Computed properties of NbAu8 (I4/mmm)

NbAu8 was built from NbPd8 (I4/mmm) by replacing Pd by Au.

Method
We optimised the atoms and lattice with plane-wave r2SCAN in VASP, keeping the symmetry. For comparison we relaxed it with PBEsol (Quantum ESPRESSO) and the machine-learned potential PET-OMAD-S.

Computing times, on virtual CPUs of a shared Intel Xeon server
Method | k-points | One run
r2SCAN (VASP) | 9×9×9 | not given
r2SCAN (GPAW) | 9×9×9 | 4.8 min on 8 CPUs
PBEsol (Quantum ESPRESSO) | 9×9×9 | not given
MS1 (VASP) | 9×9×9 | not given
PET-OMAD-S | n/a | under 1 s on 1 CPU
PBEsol+DMFT (w2dynamics) | 10×10×10 | not given
One run is the wall time to compute the 9-atom cell from scratch, at fixed geometry with those k-points, plus any analysis of its bands, orbitals and charges, which differs between methods. DMFT's k-points and times are for primitive cells, which can have fewer atoms, and one run covers its bands and all the iterations of its loop.

The density of states is a broadened average over interpolated bands, and can be 20% or more from the value at the Fermi level itself.

Properties
Method | Formation energy (eV/atom) | Volume per atom (Å³) | Bulk modulus (GPa) | Density of states within 0.4 eV of E_F (states/eV per atom)
r2SCAN | 0.027 | 17.65 | n/a | 0.63
PBEsol | 0.013 | 17.07 | n/a | 0.67
PET-OMAD-S | 0.001 | 17.02 | 166 | n/a

It has no band gap in r2SCAN, and the states at the Fermi level are mainly Au d and Nb d. Dynamical mean-field theory (PBEsol+DMFT in w2dynamics; U = 3 eV and J = 0.48 eV on Nb d) describes the paramagnet at 600 K. Such results depend on U and J. The paramagnet is a Fermi liquid. It has a mass enhancement of 1.2 and no large unscreened d moment.

Stability
At 0 K, PET-OMAD-S finds no imaginary vibration in a supercell of 72 atoms. In r2SCAN it is unstable against its elements.

Structure
The crystal is tetragonal (I4/mmm). Its primitive cell in extended XYZ format, in Å:
9
Lattice="-4.4948 4.4948 1.9656 4.4948 -4.4948 1.9656 4.4948 4.4948 -1.9656" pbc="T T T"
Nb 0 0 0
Au 3.042 3.042 0
Au 1.453 1.453 1.966
Au 1.453 -1.453 1.966
Au -1.453 1.453 1.966
Au 2.967 0 0
Au 6.022 0 0
Au 0 2.967 0
Au 0 6.022 0